Relaxed structures: NbMo3N4

The amount of W in NbMo3N4 was varied, by putting it in place of one Nb atom (site 1 of 2) in cells of 48 and 32 atoms. In each cell the atoms and the lattice relaxed.

NbMo3N4 (P3m1), relaxed in PBEsol:
{"group": "P3m1", "cell": {"a": 2.852, "c": 22.725}, "sites": [["Mo", "1a", 0, 0, 0.2521], ["Mo", "1a", 0, 0, 0.3766], ["Mo", "1a", 0, 0, 0.5003], ["Mo", "1a", 0, 0, 0.6243], ["Mo", "1a", 0, 0, 0.7483], ["Mo", "1a", 0, 0, 0.872], ["N", "1b", "1/3", "2/3", 0.0644], ["N", "1b", "1/3", "2/3", 0.1903], ["N", "1b", "1/3", "2/3", 0.5646], ["N", "1b", "1/3", "2/3", 0.6841], ["N", "1c", "2/3", "1/3", 0.3173], ["N", "1c", "2/3", "1/3", 0.4367], ["N", "1c", "2/3", "1/3", 0.812], ["N", "1c", "2/3", "1/3", 0.9311], ["Nb", "1a", 0, 0, 0.1269], ["Nb", "1a", 0, 0, 0.999]]}

NbMo3N4 (P3m1), relaxed in HSE06:
{"group": "P3m1", "cell": {"a": 2.846, "c": 22.749}, "sites": [["Mo", "1a", 0, 0, 0.2519], ["Mo", "1a", 0, 0, 0.3765], ["Mo", "1a", 0, 0, 0.5004], ["Mo", "1a", 0, 0, 0.6243], ["Mo", "1a", 0, 0, 0.7481], ["Mo", "1a", 0, 0, 0.872], ["N", "1b", "1/3", "2/3", 0.0647], ["N", "1b", "1/3", "2/3", 0.1902], ["N", "1b", "1/3", "2/3", 0.5651], ["N", "1b", "1/3", "2/3", 0.6834], ["N", "1c", "2/3", "1/3", 0.3181], ["N", "1c", "2/3", "1/3", 0.4359], ["N", "1c", "2/3", "1/3", 0.8128], ["N", "1c", "2/3", "1/3", 0.9305], ["Nb", "1a", 0, 0, 0.1269], ["Nb", "1a", 0, 0, 0.9993]]}

W substituting for Nb (site 1 of 2) in NbMo3N4 (P3m1), 16.7% W, relaxed in r2SCAN:
{"group": "P31m", "cell": {"a": 4.961, "c": 22.88}, "sites": [["Mo", "1a", 0, 0, 0.2522], ["Mo", "1a", 0, 0, 0.3764], ["Mo", "1a", 0, 0, 0.5003], ["Mo", "1a", 0, 0, 0.6242], ["Mo", "1a", 0, 0, 0.7483], ["Mo", "1a", 0, 0, 0.8723], ["Mo", "2b", "1/3", "2/3", 0.2519], ["Mo", "2b", "1/3", "2/3", 0.3765], ["Mo", "2b", "1/3", "2/3", 0.5002], ["Mo", "2b", "1/3", "2/3", 0.6242], ["Mo", "2b", "1/3", "2/3", 0.7482], ["Mo", "2b", "1/3", "2/3", 0.8723], ["N", "3c", 0, 0.3288, 0.0663], ["N", "3c", 0, 0.3292, 0.1884], ["N", "3c", 0, 0.3333, 0.6837], ["N", "3c", 0, 0.3334, 0.5647], ["N", "3c", 0, 0.666, 0.3172], ["N", "3c", 0, 0.6666, 0.9312], ["N", "3c", 0, 0.6667, 0.8126], ["N", "3c", 0, 0.6668, 0.4362], ["Nb", "1a", 0, 0, 0.9992], ["Nb", "2b", "1/3", "2/3", 0.127], ["Nb", "2b", "1/3", "2/3", 0.9994], ["W", "1a", 0, 0, 0.127]]}

W substituting for Nb (site 1 of 2) in NbMo3N4 (P3m1), 16.7% W, relaxed in PBEsol:
{"group": "P31m", "cell": {"a": 4.936, "c": 22.694}, "sites": [["Mo", "1a", 0, 0, 0.2524], ["Mo", "1a", 0, 0, 0.3764], ["Mo", "1a", 0, 0, 0.5003], ["Mo", "1a", 0, 0, 0.6243], ["Mo", "1a", 0, 0, 0.7483], ["Mo", "1a", 0, 0, 0.8723], ["Mo", "2b", "1/3", "2/3", 0.252], ["Mo", "2b", "1/3", "2/3", 0.3765], ["Mo", "2b", "1/3", "2/3", 0.5003], ["Mo", "2b", "1/3", "2/3", 0.6243], ["Mo", "2b", "1/3", "2/3", 0.7482], ["Mo", "2b", "1/3", "2/3", 0.8723], ["N", "3c", 0, 0.329, 0.0658], ["N", "3c", 0, 0.3293, 0.1886], ["N", "3c", 0, 0.3333, 0.6842], ["N", "3c", 0, 0.3334, 0.5644], ["N", "3c", 0, 0.666, 0.3167], ["N", "3c", 0, 0.6665, 0.9317], ["N", "3c", 0, 0.6667, 0.8122], ["N", "3c", 0, 0.6668, 0.4366], ["Nb", "1a", 0, 0, 0.999], ["Nb", "2b", "1/3", "2/3", 0.127], ["Nb", "2b", "1/3", "2/3", 0.9993], ["W", "1a", 0, 0, 0.1269]]}

W substituting for Nb (site 1 of 2) in NbMo3N4 (P3m1), 25% W, relaxed in r2SCAN:
32
Lattice="2.8596 0 0 -1.4298 2.4765 0 0 0 45.8517" pbc="T T T"
N 0 1.651 1.577
W 0 0 2.916
N 0 1.651 4.255
Mo 0 0 5.796
N 1.43 0.826 7.247
Mo 0 0 8.625
N 1.43 0.826 9.986
Mo 0 0 11.464
N 0 1.651 12.94
Mo 0 0 14.305
N 0 1.651 15.667
Mo 0 0 17.149
N 1.43 0.826 18.619
Mo 0 0 19.988
N 1.43 0.826 21.334
Nb 0 0 22.905
N 0 1.651 24.406
Nb 0 0 25.833
N 0 1.651 27.286
Mo 0 0 28.701
N 1.43 0.826 30.216
Mo 0 0 31.562
N 1.43 0.826 32.931
Mo 0 0 34.403
N 0 1.651 35.884
Mo 0 0 37.246
N 0 1.651 38.611
Mo 0 0 40.087
N 1.43 0.826 41.568
Mo 0 0 42.93
N 1.43 0.826 44.286
Nb 0 0 45.831

W substituting for Nb (site 1 of 2) in NbMo3N4 (P3m1), 25% W, relaxed in PBEsol:
32
Lattice="2.8459 0 0 -1.423 2.4646 0 0 0 45.4661" pbc="T T T"
N 0 1.643 1.542
W 0 0 2.886
N 0 1.643 4.231
Mo 0 0 5.74
N 1.423 0.822 7.175
Mo 0 0 8.548
N 1.423 0.822 9.909
Mo 0 0 11.365
N 0 1.643 12.82
Mo 0 0 14.183
N 0 1.643 15.544
Mo 0 0 17.003
N 1.423 0.822 18.453
Mo 0 0 19.819
N 1.423 0.822 21.163
Nb 0 0 22.71
N 0 1.643 24.196
Nb 0 0 25.617
N 0 1.643 27.061
Mo 0 0 28.467
N 1.423 0.822 29.952
Mo 0 0 31.299
N 1.423 0.822 32.667
Mo 0 0 34.115
N 0 1.643 35.577
Mo 0 0 36.936
N 0 1.643 38.298
Mo 0 0 39.755
N 1.423 0.822 41.212
Mo 0 0 42.574
N 1.423 0.822 43.929
Nb 0 0 45.446

W substituting for Nb (site 1 of 2) in NbMo3N4 (P3m1), 25% W, relaxed in HSE06:
32
Lattice="2.8391 0 0 -1.4196 2.4587 0 0 0 45.5394" pbc="T T T"
N 0 1.639 1.564
W 0 0 2.896
N 0 1.639 4.229
Mo 0 0 5.757
N 1.42 0.82 7.209
Mo 0 0 8.566
N 1.42 0.82 9.914
Mo 0 0 11.386
N 0 1.639 12.859
Mo 0 0 14.207
N 0 1.639 15.553
Mo 0 0 17.03
N 1.42 0.82 18.503
Mo 0 0 19.851
N 1.42 0.82 21.183
Nb 0 0 22.752
N 0 1.639 24.243
Nb 0 0 25.659
N 0 1.639 27.103
Mo 0 0 28.505
N 1.42 0.82 30.018
Mo 0 0 31.347
N 1.42 0.82 32.699
Mo 0 0 34.169
N 0 1.639 35.645
Mo 0 0 36.991
N 0 1.639 38.341
Mo 0 0 39.811
N 1.42 0.82 41.289
Mo 0 0 42.633
N 1.42 0.82 43.975
Nb 0 0 45.516
